Relaxed structures: SiP

In SiP, every P atom was replaced by As or Sb. Each began in the structure of SiP, and the atoms and the lattice relaxed within its symmetry.

SiP (R3m), relaxed in r2SCAN+D3(BJ) (our DFT code):
{"group": "R3m", "cell": {"a": 3.507, "c": 22.885}, "sites": [["P", "3a", 0, 0, 0.2853], ["P", "3a", 0, 0, 0.4755], ["Si", "3a", 0, 0, 0.0985], ["Si", "3a", 0, 0, 0.9955]]}

SiP (R3m), relaxed in rVV10 (our DFT code):
{"group": "R3m", "cell": {"a": 3.556, "c": 22.998}, "sites": [["P", "3a", 0, 0, 0.5238], ["P", "3a", 0, 0, 0.7155], ["Si", "3a", 0, 0, 0.0048], ["Si", "3a", 0, 0, 0.9012]]}

SiP (R3m), relaxed in r2SCAN+D3(BJ)+SOC (our DFT code):
{"group": "R3m", "cell": {"a": 3.507, "c": 22.883}, "sites": [["P", "3a", 0, 0, 0.2852], ["P", "3a", 0, 0, 0.4755], ["Si", "3a", 0, 0, 0.0985], ["Si", "3a", 0, 0, 0.9955]]}

SiP (R3m), relaxed in HSE06+D3(BJ) (VASP):
{"group": "R3m", "cell": {"a": 3.473, "c": 22.072}, "sites": [["P", "3a", 0, 0, 0.5214], ["P", "3a", 0, 0, 0.7179], ["Si", "3a", 0, 0, 0.006], ["Si", "3a", 0, 0, 0.9]]}

SiP (R3m), relaxed in LDA (CP2K):
{"group": "R3m", "cell": {"a": 3.482, "c": 22.049}, "sites": [["P", "3a", 0, 0, 0.5207], ["P", "3a", 0, 0, 0.7185], ["Si", "3a", 0, 0, 0.006], ["Si", "3a", 0, 0, 0.9]]}

SiAs (R3m), relaxed in r2SCAN+D3(BJ) (our DFT code):
{"group": "R3m", "cell": {"a": 3.656, "c": 23.461}, "sites": [["As", "3a", 0, 0, 0.5237], ["As", "3a", 0, 0, 0.7156], ["Si", "3a", 0, 0, 0.003], ["Si", "3a", 0, 0, 0.903]]}

SiAs (R3m), relaxed in rVV10 (our DFT code):
{"group": "R3m", "cell": {"a": 3.731, "c": 23.451}, "sites": [["As", "3a", 0, 0, 0.522], ["As", "3a", 0, 0, 0.7173], ["Si", "3a", 0, 0, 0.0036], ["Si", "3a", 0, 0, 0.9025]]}

SiAs (R3m), relaxed in r2SCAN+D3(BJ)+SOC (our DFT code):
{"group": "R3m", "cell": {"a": 3.656, "c": 23.473}, "sites": [["As", "3a", 0, 0, 0.2844], ["As", "3a", 0, 0, 0.4763], ["Si", "3a", 0, 0, 0.097], ["Si", "3a", 0, 0, 0.997]]}

SiAs (R3m), relaxed in HSE06+D3(BJ) (VASP):
{"group": "R3m", "cell": {"a": 3.622, "c": 22.552}, "sites": [["As", "3a", 0, 0, 0.5202], ["As", "3a", 0, 0, 0.7191], ["Si", "3a", 0, 0, 0.0046], ["Si", "3a", 0, 0, 0.9014]]}

SiAs (R3m), relaxed in LDA (CP2K):
{"group": "R3m", "cell": {"a": 3.636, "c": 22.602}, "sites": [["As", "3a", 0, 0, 0.2804], ["As", "3a", 0, 0, 0.4803], ["Si", "3a", 0, 0, 0.0984], ["Si", "3a", 0, 0, 0.9955]]}

SiSb (R3m), relaxed in r2SCAN+D3(BJ) (our DFT code):
{"group": "R3m", "cell": {"a": 3.977, "c": 24.73}, "sites": [["Sb", "3a", 0, 0, 0.5236], ["Sb", "3a", 0, 0, 0.7157], ["Si", "3a", 0, 0, 0.0003], ["Si", "3a", 0, 0, 0.9057]]}

SiSb (R3m), relaxed in rVV10 (our DFT code):
{"group": "R3m", "cell": {"a": 4.058, "c": 24.488}, "sites": [["Sb", "3a", 0, 0, 0.5214], ["Sb", "3a", 0, 0, 0.7179], ["Si", "3a", 0, 0, 0.0013], ["Si", "3a", 0, 0, 0.9047]]}

SiSb (R3m), relaxed in r2SCAN+D3(BJ)+SOC (our DFT code):
{"group": "R3m", "cell": {"a": 3.978, "c": 24.717}, "sites": [["Sb", "3a", 0, 0, 0.2843], ["Sb", "3a", 0, 0, 0.4764], ["Si", "3a", 0, 0, 0.0943], ["Si", "3a", 0, 0, 0.9997]]}

SiSb (R3m), relaxed in HSE06+D3(BJ) (VASP):
{"group": "R3m", "cell": {"a": 3.939, "c": 23.295}, "sites": [["Sb", "3a", 0, 0, 0.2791], ["Sb", "3a", 0, 0, 0.4817], ["Si", "3a", 0, 0, 0.0967], ["Si", "3a", 0, 0, 0.9972]]}

SiSb (R3m), relaxed in LDA (CP2K):
{"group": "R3m", "cell": {"a": 3.953, "c": 23.79}, "sites": [["Sb", "3a", 0, 0, 0.5201], ["Sb", "3a", 0, 0, 0.7191], ["Si", "3a", 0, 0, 0.0019], ["Si", "3a", 0, 0, 0.9041]]}

SiAs (R3m), held on the lattice of SiP, relaxed in r2SCAN+D3(BJ) (our DFT code):
{"group": "R3m", "cell": {"a": 3.507, "c": 22.882}, "sites": [["As", "3a", 0, 0, 0.2804], ["As", "3a", 0, 0, 0.4803], ["Si", "3a", 0, 0, 0.0978], ["Si", "3a", 0, 0, 0.9962]]}

SiAs (R3m), held on the lattice of SiP, relaxed in rVV10 (our DFT code):
{"group": "R3m", "cell": {"a": 3.556, "c": 22.998}, "sites": [["As", "3a", 0, 0, 0.5186], ["As", "3a", 0, 0, 0.7207], ["Si", "3a", 0, 0, 0.004], ["Si", "3a", 0, 0, 0.9021]]}

SiAs (R3m), held on the lattice of SiP, relaxed in r2SCAN+D3(BJ)+SOC (our DFT code):
{"group": "R3m", "cell": {"a": 3.507, "c": 22.883}, "sites": [["As", "3a", 0, 0, 0.5197], ["As", "3a", 0, 0, 0.7195], ["Si", "3a", 0, 0, 0.0038], ["Si", "3a", 0, 0, 0.9022]]}

SiAs (R3m), held on the lattice of SiP, relaxed in HSE06+D3(BJ) (VASP):
{"group": "R3m", "cell": {"a": 3.473, "c": 22.076}, "sites": [["As", "3a", 0, 0, 0.5165], ["As", "3a", 0, 0, 0.7228], ["Si", "3a", 0, 0, 0.0051], ["Si", "3a", 0, 0, 0.901]]}

SiAs (R3m), held on the lattice of SiP, relaxed in LDA (CP2K):
{"group": "R3m", "cell": {"a": 3.482, "c": 22.052}, "sites": [["As", "3a", 0, 0, 0.5156], ["As", "3a", 0, 0, 0.7236], ["Si", "3a", 0, 0, 0.0052], ["Si", "3a", 0, 0, 0.9009]]}
